Relaxed structures: Nb2Se

Biaxial strain was applied to Nb2Se in the (001) plane. Positive strain is tensile. The atoms and the rest of the lattice relaxed, so that the only stress is the imposed one.

Nb2Se (P4/nmm), relaxed in rVV10:
{"group": "P4/nmm", "origin": 2, "cell": {"a": 3.427, "c": 10.122}, "sites": [["Nb", "2c", 0.25, 0.25, 0.2402], ["Nb", "2c", 0.25, 0.25, 0.9249], ["Se", "2c", 0.25, 0.25, 0.6398]]}

Nb2Se (P4/nmm), relaxed in HSE06+D3(BJ):
{"group": "P4/nmm", "origin": 2, "cell": {"a": 3.335, "c": 9.286}, "sites": [["Nb", "2c", 0.25, 0.25, 0.2604], ["Nb", "2c", 0.25, 0.25, 0.919], ["Se", "2c", 0.25, 0.25, 0.6209]]}

Nb2Se (P4/nmm), -2% biaxial strain in the (001) plane, relaxed in r2SCAN+D3(BJ):
{"group": "P4/nmm", "origin": 2, "cell": {"a": 3.314, "c": 10.005}, "sites": [["Nb", "2c", 0.25, 0.25, 0.2436], ["Nb", "2c", 0.25, 0.25, 0.9236], ["Se", "2c", 0.25, 0.25, 0.6366]]}

Nb2Se (P4/nmm), -2% biaxial strain in the (001) plane, relaxed in rVV10:
{"group": "P4/nmm", "origin": 2, "cell": {"a": 3.358, "c": 10.309}, "sites": [["Nb", "2c", 0.25, 0.25, 0.2385], ["Nb", "2c", 0.25, 0.25, 0.9249], ["Se", "2c", 0.25, 0.25, 0.6395]]}

Nb2Se (P4/nmm), -2% biaxial strain in the (001) plane, relaxed in HSE06+D3(BJ):
{"group": "P4/nmm", "origin": 2, "cell": {"a": 3.268, "c": 9.436}, "sites": [["Nb", "2c", 0.25, 0.25, 0.2585], ["Nb", "2c", 0.25, 0.25, 0.9189], ["Se", "2c", 0.25, 0.25, 0.6206]]}

Nb2Se (P4/nmm), -1% biaxial strain in the (001) plane, relaxed in r2SCAN+D3(BJ):
{"group": "P4/nmm", "origin": 2, "cell": {"a": 3.348, "c": 9.914}, "sites": [["Nb", "2c", 0.25, 0.25, 0.2446], ["Nb", "2c", 0.25, 0.25, 0.9235], ["Se", "2c", 0.25, 0.25, 0.6368]]}

Nb2Se (P4/nmm), -1% biaxial strain in the (001) plane, relaxed in rVV10:
{"group": "P4/nmm", "origin": 2, "cell": {"a": 3.392, "c": 10.208}, "sites": [["Nb", "2c", 0.25, 0.25, 0.2394], ["Nb", "2c", 0.25, 0.25, 0.9249], ["Se", "2c", 0.25, 0.25, 0.6396]]}

Nb2Se (P4/nmm), -1% biaxial strain in the (001) plane, relaxed in HSE06+D3(BJ):
{"group": "P4/nmm", "origin": 2, "cell": {"a": 3.302, "c": 9.356}, "sites": [["Nb", "2c", 0.25, 0.25, 0.2598], ["Nb", "2c", 0.25, 0.25, 0.9188], ["Se", "2c", 0.25, 0.25, 0.6204]]}

Nb2Se (P4/nmm), +1% biaxial strain in the (001) plane, relaxed in r2SCAN+D3(BJ):
{"group": "P4/nmm", "origin": 2, "cell": {"a": 3.416, "c": 9.773}, "sites": [["Nb", "2c", 0.25, 0.25, 0.2464], ["Nb", "2c", 0.25, 0.25, 0.9235], ["Se", "2c", 0.25, 0.25, 0.6372]]}

Nb2Se (P4/nmm), +1% biaxial strain in the (001) plane, relaxed in rVV10:
{"group": "P4/nmm", "origin": 2, "cell": {"a": 3.461, "c": 10.046}, "sites": [["Nb", "2c", 0.25, 0.25, 0.2411], ["Nb", "2c", 0.25, 0.25, 0.9249], ["Se", "2c", 0.25, 0.25, 0.6399]]}

Nb2Se (P4/nmm), +1% biaxial strain in the (001) plane, relaxed in HSE06+D3(BJ):
{"group": "P4/nmm", "origin": 2, "cell": {"a": 3.368, "c": 9.229}, "sites": [["Nb", "2c", 0.25, 0.25, 0.2609], ["Nb", "2c", 0.25, 0.25, 0.9194], ["Se", "2c", 0.25, 0.25, 0.6215]]}

Nb2Se (P4/nmm), +2% biaxial strain in the (001) plane, relaxed in r2SCAN+D3(BJ):
{"group": "P4/nmm", "origin": 2, "cell": {"a": 3.45, "c": 9.711}, "sites": [["Nb", "2c", 0.25, 0.25, 0.2472], ["Nb", "2c", 0.25, 0.25, 0.9237], ["Se", "2c", 0.25, 0.25, 0.6374]]}

Nb2Se (P4/nmm), +2% biaxial strain in the (001) plane, relaxed in rVV10:
{"group": "P4/nmm", "origin": 2, "cell": {"a": 3.495, "c": 9.98}, "sites": [["Nb", "2c", 0.25, 0.25, 0.2417], ["Nb", "2c", 0.25, 0.25, 0.925], ["Se", "2c", 0.25, 0.25, 0.6401]]}

Nb2Se (P4/nmm), +2% biaxial strain in the (001) plane, relaxed in HSE06+D3(BJ):
{"group": "P4/nmm", "origin": 2, "cell": {"a": 3.402, "c": 9.18}, "sites": [["Nb", "2c", 0.25, 0.25, 0.2615], ["Nb", "2c", 0.25, 0.25, 0.9196], ["Se", "2c", 0.25, 0.25, 0.622]]}

Nb2Se (P4/nmm), +2% biaxial strain in the (001) plane, other dimensions held, relaxed in r2SCAN+D3(BJ):
{"group": "P4/nmm", "origin": 2, "cell": {"a": 3.45, "c": 9.838}, "sites": [["Nb", "2c", 0.25, 0.25, 0.2441], ["Nb", "2c", 0.25, 0.25, 0.9245], ["Se", "2c", 0.25, 0.25, 0.641]]}

Nb2Se (P4/nmm), +2% biaxial strain in the (001) plane, other dimensions held, relaxed in rVV10:
{"group": "P4/nmm", "origin": 2, "cell": {"a": 3.495, "c": 10.122}, "sites": [["Nb", "2c", 0.25, 0.25, 0.2386], ["Nb", "2c", 0.25, 0.25, 0.9259], ["Se", "2c", 0.25, 0.25, 0.6441]]}

Nb2Se (P4/nmm), +2% biaxial strain in the (001) plane, other dimensions held, relaxed in HSE06+D3(BJ):
{"group": "P4/nmm", "origin": 2, "cell": {"a": 3.402, "c": 9.285}, "sites": [["Nb", "2c", 0.25, 0.25, 0.2587], ["Nb", "2c", 0.25, 0.25, 0.9203], ["Se", "2c", 0.25, 0.25, 0.6248]]}
